Relaxed structures: Pb2RuSnO6

In Pb2RuSnO6, every Sn atom was replaced by Ti, Ge or Zr. Each began in the structure of Pb2RuSnO6, and the atoms and the lattice relaxed within its symmetry.

Pb2RuSnO6 (I4/m), spin-polarized, unstable to distortion according to a learned potential, relaxed in PBEsol (VASP):
{"group": "I4/m", "cell": {"a": 5.603, "c": 8.188}, "sites": [["O", "4e", 0, 0, 0.2436], ["O", "8h", 0.1906, 0.7002, 0], ["Pb", "4d", 0, 0.5, 0.25], ["Ru", "2a", 0, 0, 0], ["Sn", "2b", 0, 0, 0.5]]}

Pb2RuTiO6 (I4/m), held on the lattice of Pb2RuSnO6, spin-polarized, relaxed in PBEsol (VASP):
{"group": "I4/m", "cell": {"a": 5.603, "c": 8.188}, "sites": [["O", "4e", 0, 0, 0.2487], ["O", "8h", 0.2234, 0.2746, 0.5], ["Pb", "4d", 0, 0.5, 0.25], ["Ru", "2a", 0, 0, 0], ["Ti", "2b", 0, 0, 0.5]]}
